Relaxed structures: Ta3As

Films of Ta3As were cut with (100) or (110) faces. Each has the bulk's composition, and bare surfaces. The in-plane lattice was held at the bulk's, and all atoms relaxed.

Ta3As (I-4), relaxed in PBEsol:
{"group": "I-4", "cell": {"a": 10.284, "c": 5.096}, "sites": [["As", "8g", 0.0253, 0.2908, 0.0106], ["Ta", "8g", 0.0147, 0.3555, 0.5111], ["Ta", "8g", 0.0848, 0.9029, 0.7336], ["Ta", "8g", 0.1904, 0.7842, 0.2539]]}

The (100) surface of Ta3As (I-4), 12.9 Å film, relaxed in r2SCAN:
40
Lattice="10.3419 0 0 0 5.1212 0 0 0 25.2815" pbc="T T F"
Ta 9.361 4.859 6.733
Ta 1.119 2.789 6.894
As 7.123 1 6.975
As 3.108 1.175 7.495
Ta 6.828 3.484 7.504
Ta 3.646 3.766 7.832
Ta 9.268 2.581 8.308
Ta 0.883 5.083 8.488
Ta 5.302 1.452 8.91
Ta 8.08 0.015 9.44
As 5.492 4.017 9.632
Ta 1.993 2.565 9.661
Ta 3.204 0.06 10.408
As 10.049 1.374 10.492
Ta 7.378 2.587 10.707
Ta 10.184 3.927 11.158
Ta 4.321 2.556 11.593
Ta 6.181 0.164 11.761
As 2.165 3.825 12.36
Ta 1.503 1.259 12.47
Ta 8.839 1.259 12.812
As 8.177 3.825 12.922
Ta 4.16 0.164 13.521
Ta 6.02 2.556 13.688
Ta 0.157 3.927 14.124
Ta 2.963 2.587 14.576
As 0.294 1.375 14.789
Ta 7.137 0.061 14.874
Ta 8.349 2.566 15.62
As 4.85 4.017 15.65
Ta 2.261 0.015 15.843
Ta 5.041 1.453 16.371
Ta 9.459 5.084 16.794
Ta 1.073 2.581 16.975
Ta 6.696 3.768 17.45
As 7.235 1.176 17.787
Ta 3.513 3.482 17.778
As 3.221 0.998 18.308
Ta 9.222 2.791 18.388
Ta 0.981 4.86 18.55

The (100) surface of Ta3As (I-4), 12.9 Å film, relaxed in PBEsol:
40
Lattice="10.2845 0 0 0 5.0959 0 0 0 25.2815" pbc="T T F"
Ta 9.285 4.84 6.798
As 7.104 1.088 7.017
Ta 1.129 2.758 6.954
Ta 6.752 3.571 7.494
As 3.078 1.094 7.559
Ta 3.661 3.664 7.83
Ta 9.217 2.544 8.317
Ta 0.867 5.047 8.539
Ta 5.284 1.441 8.933
Ta 8.036 0.004 9.453
Ta 2 2.566 9.674
As 5.455 3.999 9.658
Ta 3.197 0.069 10.426
As 9.989 1.368 10.508
Ta 7.343 2.572 10.707
Ta 10.126 3.903 11.165
Ta 4.297 2.54 11.606
Ta 6.153 0.169 11.772
As 2.155 3.808 12.368
Ta 1.496 1.256 12.46
Ta 8.788 1.256 12.822
As 8.13 3.808 12.914
Ta 4.131 0.169 13.51
Ta 5.988 2.54 13.677
Ta 0.158 3.903 14.117
Ta 2.942 2.572 14.575
As 0.296 1.368 14.773
Ta 7.088 0.069 14.856
Ta 8.285 2.566 15.608
As 4.829 4 15.624
Ta 2.248 0.003 15.829
Ta 4.999 1.441 16.349
Ta 9.418 5.046 16.743
Ta 1.067 2.543 16.965
Ta 6.624 3.661 17.451
As 7.206 1.092 17.722
Ta 3.532 3.576 17.79
As 3.18 1.092 18.265
Ta 9.156 2.757 18.328
Ta 1.001 4.84 18.483

The (110) surface of Ta3As (I-4), 14.5 Å film, relaxed in r2SCAN:
32
Lattice="7.7481 0.0019 0 -1.6936 4.833 0 0 0 26.1793" pbc="T T F"
As 1.336 1.707 6.626
Ta 2.83 3.831 6.852
Ta 0.013 4.003 6.895
Ta 6.597 1.021 7.188
As 5.289 3.234 7.294
Ta 3.618 1.238 8.04
Ta 0.788 0.245 9.199
Ta 1.401 3.23 9.291
Ta 3.924 4.197 9.518
Ta 6.302 2.217 9.621
Ta 3.437 1.092 10.759
As 0.872 1.707 11.363
As 4.879 3.009 11.76
Ta -0.367 3.984 11.915
Ta 6.272 0.787 12.139
Ta 2.431 3.593 12.409
Ta 3.606 1.292 13.771
Ta 0.663 1.535 14.041
Ta 5.548 3.344 14.265
As 0.365 4.14 14.419
As 6.002 0.791 14.817
Ta 2.688 3.543 15.421
Ta -0.253 2.633 16.558
Ta 2.063 0.832 16.662
Ta 4.638 1.651 16.889
Ta 5.286 4.534 16.981
Ta 2.456 3.544 18.14
As -0.096 4.06 18.885
Ta 0.263 1.514 18.992
Ta 3.146 1.228 19.327
Ta 5.239 3.121 19.284
As 5.639 0.501 19.553

The (110) surface of Ta3As (I-4), 14.5 Å film, relaxed in PBEsol:
32
Lattice="7.7057 0.0004 0 -1.6852 4.8091 0 0 0 26.1793" pbc="T T F"
As 1.305 1.684 6.684
Ta 2.781 3.805 6.877
Ta -0.018 3.967 6.941
Ta 6.533 0.997 7.217
As 5.228 3.2 7.314
Ta 3.578 1.225 8.078
Ta 0.762 0.238 9.233
Ta 1.377 3.212 9.315
Ta 3.886 4.17 9.535
Ta 6.251 2.198 9.633
Ta 3.408 1.081 10.78
As 0.862 1.703 11.38
As 4.854 2.994 11.76
Ta -0.37 3.971 11.924
Ta 6.231 0.781 12.142
Ta 2.418 3.575 12.409
Ta 3.585 1.284 13.77
Ta 0.665 1.531 14.037
Ta 5.516 3.333 14.256
As 0.359 4.119 14.419
As 5.97 0.793 14.799
Ta 2.683 3.527 15.4
Ta -0.235 2.625 16.546
Ta 2.067 0.833 16.645
Ta 4.625 1.65 16.865
Ta 5.276 4.52 16.946
Ta 2.461 3.533 18.102
As -0.062 4.046 18.865
Ta 0.294 1.511 18.963
Ta 5.243 3.111 19.239
Ta 3.157 1.237 19.303
As 5.635 0.501 19.496
